Computed properties of Pb2SbI (P4/mmm)

This crystal was built from Pb2AsCl (Pmm2; itself made from PbS by substitution) by replacing As by Sb, then replacing Cl by I.

How was it computed?
Structure relaxed by PBE in the program Quantum ESPRESSO. Relaxed separately: the machine-learned potential PET-MAD-S 1.6.

Computing times, on virtual CPUs of a shared server
Method | k-points | One run
PBE (Quantum ESPRESSO) | 8×6×8 | 2.1 min on 2 CPUs
LAK (VASP) | 8×6×8 | not given
PET-MAD-S 1.6 | n/a | under 1 s on 1 CPU
One run is the wall time to compute the 4-atom cell from scratch, at fixed geometry with those k-points, plus any analysis of its bands, orbitals and charges, which differs between methods.

A machine-learned potential finds that this structure, once disturbed, distorts and gains at least 73 meV per atom. The formation energy's elemental references include the I2 molecule.

Where are the atoms?
data_Pb2SbI
_symmetry_space_group_name_H-M 'P4/mmm'
_symmetry_Int_Tables_number 123
_cell_length_a 4.711
_cell_length_b 4.711
_cell_length_c 6.525
_cell_angle_alpha 90
_cell_angle_beta 90
_cell_angle_gamma 90
loop_
_atom_site_label
_atom_site_fract_x
_atom_site_fract_y
_atom_site_fract_z
I1 0 0 0.5
Sb1 0.5 0.5 0
Pb1 0 0 0
Pb2 0.5 0.5 0.5

What does the calculation predict?
Property | Method and value
Formation energy (eV/atom) | PBE gives −0.163, PET-MAD-S 1.6 gives −0.205
Volume per atom (Å³) | PBE gives 36.19, PET-MAD-S 1.6 gives 35.22
Highest TO phonon at Γ (cm⁻¹) | PET-MAD-S 1.6 gives 101

It has no band gap in PBE.

What is known of its stability?
At 0 K, PBE in the program VASP finds it unstable, with imaginary vibration at the zone centre (down to 50i cm⁻¹).